Relaxed structures: FeCoB2

One point defect at a time was put into FeCoB2: B vacancy (site 1 of 2); Fe vacancy; Co-on-Fe antisite. The perfect cell has 32 atoms. Its lattice was held, and the atoms relaxed.

A neutral B vacancy (site 1 of 2) in FeCoB2 (Pmn21), 32-atom cell, spin-polarized, relaxed in PBEsol:
31
Lattice="0 5.2124 3.9202 0 -5.2124 3.9202 5.97 0 3.9202" pbc="T T T"
Co 0 0.394 1.43
B 0 -1.41 2.463
B 0 -4.121 3.426
Co 1.496 -0.386 3.432
Co 4.473 -0.413 3.43
B 2.968 1.093 3.437
B 1.491 -3.763 4.388
Fe 2.979 -2.256 4.418
Fe 0 -2.241 4.423
B 1.472 1.429 4.403
B 4.479 1.449 4.388
Fe 0 2.907 4.399
Fe 2.991 2.956 4.418
B 1.483 -1.082 5.393
B 4.482 -1.086 5.404
Co 0 0.434 5.389
Co 2.992 0.406 5.394
B 1.488 4.126 5.404
Fe 1.492 -2.971 6.387
Fe 4.486 -2.957 6.364
B 0 -1.47 6.366
B 2.987 -1.445 6.368
Fe 4.478 2.241 6.387
Fe 1.484 2.255 6.364
B 2.983 3.767 6.368
Co 1.497 -0.413 7.35
Co 4.474 -0.386 7.353
B 3.002 1.093 7.357
B 4.498 1.429 8.323
B 4.487 -1.082 9.313
Co 2.978 0.406 9.314

A neutral Fe vacancy in FeCoB2 (Pmn21), 32-atom cell, spin-polarized, relaxed in PBEsol:
31
Lattice="0 5.2124 3.9202 0 -5.2124 3.9202 5.97 0 3.9202" pbc="T T T"
Co 0.007 0.399 1.478
B 0.012 -1.455 2.455
Co 4.48 -0.399 3.433
Co 1.492 -0.342 3.429
B 2.99 1.133 3.416
B 1.492 -3.773 4.389
Fe 0.089 -2.257 4.446
Fe 2.896 -2.257 4.446
B 1.492 1.451 4.367
B 4.486 1.494 4.409
Fe 0.079 2.962 4.386
Fe 2.906 2.962 4.386
B 1.492 -1.144 5.431
B 4.476 -1.124 5.396
Co 3.005 0.389 5.381
B 1.492 4.134 5.399
Fe 4.489 -2.949 6.38
B 0.012 -1.494 6.361
B 2.973 -1.494 6.361
Fe 1.492 2.227 6.356
Fe 4.466 2.264 6.38
B 2.973 3.758 6.375
Co 1.492 -0.406 7.329
B 5.965 1.133 7.336
B 5.96 -4.107 7.367
Co 4.475 -0.399 7.353
B 2.995 1.105 7.367
B 4.469 1.494 8.329
B 4.479 -1.124 9.317
Co 2.978 0.399 9.318
Co 5.95 0.389 9.301

A neutral Co-on-Fe antisite in FeCoB2 (Pmn21), 32-atom cell, spin-polarized, relaxed in PBEsol:
32
Lattice="0 5.2124 3.9202 0 -5.2124 3.9202 5.97 0 3.9202" pbc="T T T"
B 0.004 -1.451 2.446
B 0.003 -4.114 3.443
Co 1.492 -0.392 3.428
Co 4.482 -0.392 3.427
B 2.989 1.109 3.425
B 1.492 -3.757 4.409
Fe 0.002 -2.242 4.422
Fe 2.983 -2.242 4.422
B 1.492 1.458 4.389
B 4.477 1.458 4.401
Fe 2.988 2.967 4.408
B 1.492 -1.113 5.406
B 4.478 -1.099 5.4
Co 0.002 0.389 5.381
Co 2.983 0.389 5.381
Co 5.963 0.393 5.393
B 1.492 4.116 5.395
Co 1.492 -2.977 6.371
Fe 4.506 -2.965 6.374
B 0.001 -1.467 6.364
B 2.984 -1.467 6.364
Fe 1.492 2.242 6.369
Fe 4.449 2.248 6.374
B 2.981 3.761 6.366
Co 4.473 -0.392 7.347
B 5.966 1.109 7.345
Co 1.492 -0.386 7.354
B 2.982 1.098 7.363
B 4.478 1.458 8.321
Fe 5.967 2.967 8.328
B 4.477 -1.099 9.32
Co 2.992 0.393 9.314
